Relaxed structures: Pb3Ge8C

The amount of P in Pb3Ge8C was varied, by putting it in place of one Ge atom (site 7 of 8) in cells of 24 and 12 atoms. In each cell the atoms and the lattice relaxed.

Pb3Ge8C (Pm), relaxed in r2SCAN (VASP):
{"group": "Pm", "cell": {"a": 7.512, "b": 4.046, "c": 9.86, "beta": 98.09}, "sites": [["C", "1b", 0.9115, 0.5, 0.5462], ["Ge", "1a", 0.0172, 0, 0.2537], ["Ge", "1a", 0.3188, 0, 0.6278], ["Ge", "1a", 0.3555, 0, 0.3755], ["Ge", "1a", 0.9665, 0, 0.998], ["Ge", "1b", 0.0976, 0.5, 0.91], ["Ge", "1b", 0.1386, 0.5, 0.6642], ["Ge", "1b", 0.5262, 0.5, 0.3067], ["Ge", "1b", 0.8772, 0.5, 0.3454], ["Pb", "1a", 0.608, 0, 0.8653], ["Pb", "1a", 0.7411, 0, 0.5763], ["Pb", "1b", 0.4418, 0.5, 0.0309]]}

Pb3Ge8C (Pm), relaxed in LAK (VASP):
{"group": "Pm", "cell": {"a": 7.742, "b": 4.147, "c": 10.08, "beta": 99.01}, "sites": [["C", "1b", 0.9129, 0.5, 0.5454], ["Ge", "1a", 0.0132, 0, 0.2531], ["Ge", "1a", 0.3162, 0, 0.6271], ["Ge", "1a", 0.3542, 0, 0.3756], ["Ge", "1a", 0.9698, 0, 0.9954], ["Ge", "1b", 0.1006, 0.5, 0.91], ["Ge", "1b", 0.1383, 0.5, 0.6629], ["Ge", "1b", 0.5234, 0.5, 0.3079], ["Ge", "1b", 0.8763, 0.5, 0.3468], ["Pb", "1a", 0.607, 0, 0.8685], ["Pb", "1a", 0.744, 0, 0.5756], ["Pb", "1b", 0.4439, 0.5, 0.0316]]}

Pb3Ge8C (Pm), relaxed in WC (SIESTA):
{"group": "Pm", "cell": {"a": 7.535, "b": 4.065, "c": 9.952, "beta": 98.14}, "sites": [["C", "1b", 0.9075, 0.5, 0.5461], ["Ge", "1a", 0.0211, 0, 0.2548], ["Ge", "1a", 0.3216, 0, 0.6286], ["Ge", "1a", 0.3588, 0, 0.3761], ["Ge", "1a", 0.9645, 0, 0.9988], ["Ge", "1b", 0.0942, 0.5, 0.9079], ["Ge", "1b", 0.1377, 0.5, 0.6632], ["Ge", "1b", 0.5298, 0.5, 0.3069], ["Ge", "1b", 0.8785, 0.5, 0.3452], ["Pb", "1a", 0.6077, 0, 0.8634], ["Pb", "1a", 0.7391, 0, 0.5778], ["Pb", "1b", 0.4396, 0.5, 0.0312]]}

P substituting for Ge (site 7 of 8) in Pb3Ge8C (Pm), 12.5% P, relaxed in r2SCAN (VASP):
12
Lattice="0 3.7991 0 8.9098 0 1.4197 -2.1435 0 -8.8769" pbc="T T T"
Pb 2.323 1.9 -7.271
Ge -1.654 0 -6.995
Ge -0.316 1.9 -6.099
Ge 3.569 1.9 -4.679
P 5.096 0 -4.55
C -0.212 1.9 -4.167
Pb 1.088 0 -3.357
Ge 5.516 0 -2.241
Ge 6.993 1.9 -1.828
Pb 3.215 0 -0.668
Ge 7.301 1.9 0.625
Ge 8.753 0 0.925

P substituting for Ge (site 7 of 8) in Pb3Ge8C (Pm), 12.5% P, relaxed in LDA (GPAW):
12
Lattice="0 3.6862 0 8.8614 0 1.4572 -2.2005 0 -8.6812" pbc="T T T"
Pb 2.223 1.843 -7.128
Ge -1.681 0 -6.868
Ge -0.336 1.843 -5.949
Ge 3.462 1.843 -4.57
P 5.012 0 -4.427
C -0.197 1.843 -4.024
Pb 1.113 0 -3.289
Ge 5.429 0 -2.132
Ge 6.962 1.843 -1.653
Pb 3.109 0 -0.661
Ge -0.092 0 -0.552
Ge 7.203 1.843 0.793

P substituting for Ge (site 7 of 8) in Pb3Ge8C (Pm), 12.5% P, relaxed in LAK (VASP):
12
Lattice="0 3.9092 0 9.2356 0 1.4046 -2.168 0 -9.1205" pbc="T T T"
Pb 2.383 1.955 -7.465
Ge -1.683 0 -7.161
Ge -0.321 1.955 -6.251
Ge 3.839 1.955 -4.868
P 5.37 0 -4.702
C -0.257 1.955 -4.292
Pb 1.051 0 -3.457
Ge 5.768 0 -2.349
Ge 7.257 1.955 -1.95
Pb 3.418 0 -0.741
Ge 7.629 1.955 0.552
Ge 9.035 0 0.948

P substituting for Ge (site 7 of 8) in Pb3Ge8C (Pm), 12.5% P, relaxed in WC (SIESTA):
12
Lattice="0 3.7579 0 9.0336 0 1.4707 -2.2295 0 -8.8429" pbc="T T T"
Pb 2.27 1.879 -7.267
Ge -1.706 0 -6.992
Ge -0.336 1.879 -6.054
Ge 3.563 1.879 -4.659
P 5.129 0 -4.513
C -0.216 1.879 -4.102
Pb 1.143 0 -3.36
Ge 5.534 0 -2.179
Ge 7.097 1.879 -1.701
Pb 3.16 0 -0.683
Ge -0.085 0 -0.562
Ge 7.352 1.879 0.79
